Relaxed structures: Cu2ZnSiSe4

In Cu2ZnSiSe4, one Zn atom in 4 was replaced by As or Pb. All runs used one cell of 32 atoms, in which the atoms and the lattice relaxed.

As substituting for Zn in Cu2ZnSiSe4 (Pmn21), 1 in 4, spin-polarized, relaxed in HSE06:
32
Lattice="0 6.7724 6.551 0 -6.7053 6.4811 7.9868 0.0336 6.516" pbc="T T T"
Cu 2.037 1.17 3.198
As 0 -2.04 3.763
Se 2.415 -1.045 4.167
Se 0 2.026 4.196
Cu 6.041 -1.205 6.475
Si 0 2.264 6.5
Si 0 -4.474 6.584
Cu 2.012 -1.15 6.567
Zn 3.971 2.374 6.563
Se 1.893 -5.603 7.257
Se 0 -2.316 7.305
Se 6.094 1.136 7.292
Se 1.874 1.169 7.318
Se 0 4.36 7.276
Se 4.005 -2.116 7.507
Cu 5.949 1.204 9.714
Cu 1.989 1.281 9.743
Zn 0 -2.394 9.802
Si 3.856 -2.19 9.799
Si 4.131 4.549 9.834
Se 3.977 -4.343 10.548
Se 1.983 -1.089 10.546
Se 4.01 2.396 10.583
Se 6.004 5.65 10.581
Se 5.571 -1.011 10.683
Se 0 2.327 10.788
Cu 1.946 -1.171 12.991
Cu 5.975 -1.116 13.083
Zn 4.016 2.408 13.079
Se 6.113 1.202 13.834
Se 3.981 -2.082 14.023
Cu 5.998 1.314 16.259

As substituting for Zn in Cu2ZnSiSe4 (Pmn21), 1 in 4, spin-polarized, relaxed in PBEsol:
32
Lattice="0 6.6543 6.4631 0 -6.5898 6.3956 7.9084 0.0322 6.4293" pbc="T T T"
Cu 2.015 1.157 3.144
As 0 -1.953 3.71
Se 2.389 -0.984 4.136
Se 0 1.966 4.096
Cu 5.99 -1.191 6.399
Si 0 2.227 6.417
Si 0 -4.405 6.48
Cu 1.987 -1.129 6.475
Zn 3.935 2.312 6.467
Se 1.904 -5.539 7.178
Se 0 -2.223 7.193
Se 6.004 1.083 7.212
Se 0 4.331 7.24
Se 1.88 1.124 7.253
Se 3.97 -2.063 7.357
Cu 1.955 1.248 9.631
Cu 5.894 1.189 9.573
Zn 0 -2.348 9.654
Si 3.811 -2.152 9.663
Si 4.098 4.47 9.697
Se 3.945 -4.324 10.397
Se 1.933 -1.045 10.443
Se 3.963 2.298 10.431
Se 5.976 5.577 10.476
Se 5.519 -0.952 10.566
Se 0 2.255 10.584
Cu 1.918 -1.158 12.829
Cu 5.921 -1.097 12.904
Zn 3.974 2.344 12.896
Se 6.029 1.156 13.682
Se 3.939 -2.031 13.786
Cu 5.953 1.281 16.06

As substituting for Zn in Cu2ZnSiSe4 (Pmn21), 1 in 4, spin-polarized, relaxed in r2SCAN:
32
Lattice="0 6.7154 6.5182 0 -6.6543 6.4543 7.944 0.0305 6.4863" pbc="T T T"
Cu 2.03 1.159 3.18
As 0 -2.017 3.736
Se 2.404 -1.009 4.171
Se 0 1.998 4.151
Cu 6.005 -1.191 6.442
Cu 2.001 -1.139 6.539
Si 0 2.246 6.466
Zn 3.951 2.339 6.527
Si 0 -4.45 6.552
Se 1.902 -5.579 7.245
Se 0 4.355 7.234
Se 0 -2.276 7.269
Se 1.877 1.146 7.304
Se 6.042 1.106 7.277
Se 3.988 -2.097 7.451
Zn 0 -2.374 9.747
Cu 5.914 1.19 9.666
Cu 1.968 1.256 9.706
Si 3.837 -2.172 9.753
Si 4.107 4.513 9.785
Se 3.964 -4.336 10.498
Se 1.957 -1.071 10.515
Se 3.98 2.348 10.53
Se 5.987 5.614 10.547
Se 5.54 -0.979 10.657
Se 0 2.27 10.712
Cu 1.939 -1.16 12.929
Cu 5.943 -1.108 13.025
Zn 3.993 2.37 13.013
Se 6.067 1.177 13.79
Se 3.956 -2.067 13.937
Cu 5.976 1.286 16.192

As substituting for Zn in Cu2ZnSiSe4 (Pmn21), 1 in 4, spin-polarized, relaxed in r2SCAN+rVV10:
32
Lattice="0 6.6769 6.4933 0 -6.605 6.418 7.9164 0.036 6.4556" pbc="T T T"
Cu 2.021 1.156 3.152
As 0 -1.936 3.725
Se 0 1.972 4.132
Se 2.412 -0.994 4.153
Cu 5.992 -1.189 6.413
Si 0 2.23 6.442
Si 0 -4.409 6.505
Cu 1.992 -1.133 6.504
Zn 3.937 2.322 6.498
Se 1.895 -5.542 7.196
Se 0 -2.248 7.237
Se 6.021 1.099 7.233
Se 0 4.325 7.238
Se 1.875 1.137 7.276
Se 3.976 -2.078 7.41
Cu 5.895 1.192 9.608
Zn 0 -2.358 9.701
Si 3.812 -2.153 9.704
Cu 1.952 1.266 9.666
Si 4.104 4.488 9.741
Se 3.947 -4.31 10.445
Se 1.938 -1.052 10.469
Se 3.969 2.331 10.483
Se 5.979 5.589 10.507
Se 5.504 -0.958 10.609
Se 0 2.304 10.645
Cu 1.924 -1.153 12.869
Cu 5.925 -1.097 12.96
Zn 3.98 2.358 12.953
Se 6.042 1.173 13.731
Se 3.941 -2.042 13.865
Cu 5.965 1.302 16.122

Pb substituting for Zn in Cu2ZnSiSe4 (Pmn21), 1 in 4, relaxed in HSE06:
32
Lattice="0 6.8264 6.5287 0 -6.7923 6.4934 8.0321 0.017 6.511" pbc="T T T"
Cu 2.082 1.254 3.204
Pb 0 -2.044 3.421
Se 0 2.028 4.188
Se 2.565 -0.906 4.264
Si 0 -4.616 6.539
Cu 6.015 -1.193 6.456
Si 0 2.213 6.492
Cu 2.019 -1.201 6.621
Zn 4.002 2.386 6.572
Se 0 4.393 7.09
Se 0 -2.425 7.241
Se 1.912 -5.686 7.296
Se 6.12 1.123 7.314
Se 1.887 1.159 7.326
Se 4.041 -2.168 7.541
Cu 5.95 1.271 9.715
Zn 0 -2.467 9.758
Si 3.898 -2.204 9.846
Cu 2.035 1.217 9.761
Si 4.134 4.605 9.864
Se 1.973 -1.167 10.515
Se 6.059 5.643 10.533
Se 4.034 -4.367 10.574
Se 3.998 2.442 10.591
Se 5.467 -0.889 10.775
Se 0 2.049 10.795
Cu 2.017 -1.176 12.967
Cu 6.014 -1.184 13.132
Zn 4.03 2.403 13.083
Se 6.145 1.177 13.837
Se 3.991 -2.151 14.053
Cu 5.997 1.234 16.272

Pb substituting for Zn in Cu2ZnSiSe4 (Pmn21), 1 in 4, relaxed in PBEsol:
32
Lattice="0 6.7076 6.4436 0 -6.6865 6.4216 7.9407 0.0106 6.4326" pbc="T T T"
Cu 2.039 1.229 3.152
Pb 0 -1.992 3.411
Se 0 1.986 4.098
Se 2.53 -0.845 4.254
Cu 5.941 -1.186 6.374
Si 0 2.176 6.421
Si 0 -4.553 6.462
Cu 1.983 -1.182 6.548
Zn 3.957 2.32 6.481
Se 0 4.375 7.003
Se 1.921 -5.634 7.227
Se 0 -2.34 7.16
Se 6.02 1.063 7.238
Se 1.892 1.108 7.268
Se 3.994 -2.124 7.401
Zn 0 -2.414 9.643
Cu 2.017 1.181 9.646
Cu 5.902 1.24 9.584
Si 3.87 -2.181 9.723
Si 4.071 4.516 9.734
Se 3.987 -4.364 10.437
Se 1.944 -1.126 10.413
Se 3.954 2.333 10.448
Se 5.997 5.571 10.424
Se 0 1.964 10.621
Se 5.411 -0.835 10.686
Cu 1.999 -1.176 12.807
Zn 3.984 2.331 12.914
Cu 5.958 -1.172 12.98
Se 6.048 1.119 13.701
Se 3.946 -2.114 13.834
Cu 5.923 1.192 16.079

Pb substituting for Zn in Cu2ZnSiSe4 (Pmn21), 1 in 4, relaxed in r2SCAN:
32
Lattice="0 6.7725 6.5053 0 -6.7331 6.4642 7.9844 0.0197 6.4847" pbc="T T T"
Cu 2.065 1.235 3.186
Pb 0 -1.997 3.386
Se 0 2.003 4.147
Se 2.545 -0.879 4.274
Cu 5.974 -1.177 6.423
Si 0 -4.574 6.51
Si 0 2.195 6.463
Zn 3.978 2.356 6.543
Cu 2.004 -1.18 6.602
Se 0 4.387 7.035
Se 0 -2.37 7.214
Se 1.917 -5.654 7.278
Se 1.89 1.14 7.32
Se 6.067 1.099 7.298
Se 4.02 -2.143 7.489
Zn 0 -2.433 9.714
Cu 2.02 1.209 9.725
Cu 5.919 1.254 9.67
Si 3.883 -2.183 9.805
Si 4.101 4.57 9.825
Se 4.012 -4.356 10.527
Se 1.956 -1.137 10.485
Se 3.972 2.397 10.547
Se 6.029 5.616 10.506
Se 0 2.03 10.734
Se 5.439 -0.859 10.759
Cu 2.01 -1.157 12.908
Zn 4.007 2.376 13.028
Cu 5.981 -1.16 13.087
Se 6.094 1.16 13.805
Se 3.964 -2.124 13.974
Cu 5.964 1.228 16.21

Pb substituting for Zn in Cu2ZnSiSe4 (Pmn21), 1 in 4, relaxed in r2SCAN+rVV10:
32
Lattice="0 6.7334 6.4837 0 -6.6817 6.4297 7.9535 0.0259 6.4567" pbc="T T T"
Cu 2.057 1.228 3.162
Pb 0 -1.903 3.362
Se 0 1.974 4.13
Se 2.555 -0.86 4.271
Cu 5.953 -1.172 6.39
Si 0 2.175 6.441
Si 0 -4.532 6.465
Zn 3.959 2.338 6.518
Cu 1.993 -1.175 6.577
Se 0 4.361 7.016
Se 1.91 -5.616 7.232
Se 0 -2.342 7.186
Se 1.887 1.13 7.297
Se 6.043 1.092 7.259
Se 4.009 -2.124 7.453
Cu 5.896 1.254 9.618
Zn 0 -2.42 9.669
Cu 2.005 1.216 9.689
Si 3.863 -2.161 9.762
Si 4.091 4.546 9.789
Se 1.936 -1.119 10.438
Se 3.995 -4.328 10.479
Se 3.958 2.379 10.506
Se 6.018 5.589 10.465
Se 5.399 -0.834 10.728
Se 0 2.079 10.668
Cu 2 -1.146 12.846
Cu 5.96 -1.15 13.034
Zn 3.994 2.364 12.975
Se 6.067 1.156 13.754
Se 3.945 -2.098 13.91
Cu 5.949 1.241 16.146
